Relaxed structures: GaAl

Shear strain was applied to GaAl between [001] and [010]. The strain is the decrease of the right angle between them, in hundredths of a radian. Indices refer to the conventional cell of the ordered crystal (Cm). On the cubic axes of the simpler crystal in which Al and Ga aren't told apart, [001] is of the type <100> and [010] is of the type <110>. Only the atoms relaxed in the strained cells.

GaAl (Cm), +2.25% shear strain between [001] and [010], relaxed in PBEsol (GPAW):
6
Lattice="-2.0058 -1.4838 -4.4619 -1.9727 1.4397 -4.4618 7.8048 0.0873 0.0235" pbc="T T T"
Ga -0.068 0.002 -5.948
Al 3.868 0.042 -5.947
Ga 1.933 -1.432 -4.444
Ga 5.796 1.519 -4.425
Al -0.026 -0.01 -3.001
Al 3.88 0.051 -2.923

GaAl (Cm), +4.5% shear strain between [001] and [010], relaxed in PBEsol (GPAW):
6
Lattice="-2.0223 -1.5059 -4.462 -1.9561 1.4176 -4.4618 7.8048 0.1745 0.0235" pbc="T T T"
Ga -0.068 0 -5.948
Al 3.867 0.085 -5.946
Ga 1.918 -1.394 -4.446
Ga 5.811 1.571 -4.424
Al -0.029 -0.02 -3
Al 3.881 0.103 -2.925

GaAl (Cm), +6.75% shear strain between [001] and [010], relaxed in PBEsol (GPAW):
6
Lattice="-2.0388 -1.528 -4.462 -1.9396 1.3955 -4.4617 7.8048 0.2618 0.0235" pbc="T T T"
Ga -0.066 0 -5.949
Al 3.866 0.128 -5.944
Ga 1.905 -1.349 -4.447
Ga 5.826 1.615 -4.425
Al -0.034 -0.033 -2.997
Al 3.884 0.157 -2.927
